Relaxed structures: LaPtGe

Films of LaPtGe with (110) faces were cut to different thicknesses. Each has the bulk's composition, and bare surfaces. Indices refer to the conventional cell of the ordered crystal (I41md). The in-plane lattice was held at the bulk's, and all atoms relaxed.

The (110) surface of LaPtGe (I41md), 4.6 Å film, relaxed in PBE (VASP):
9
Lattice="6.0846 0 0 -3.0423 7.5626 0 0 0 16.0427" pbc="T T F"
La -1.284 3.827 6.54
Ge 1.883 5.109 6.616
Pt 1.615 2.644 7.023
Ge 3.042 0.906 8.021
Pt 0 6.053 8.021
La 3.042 7.512 8.021
Pt 4.47 2.644 9.02
Ge -1.883 5.109 9.427
La 1.284 3.827 9.503
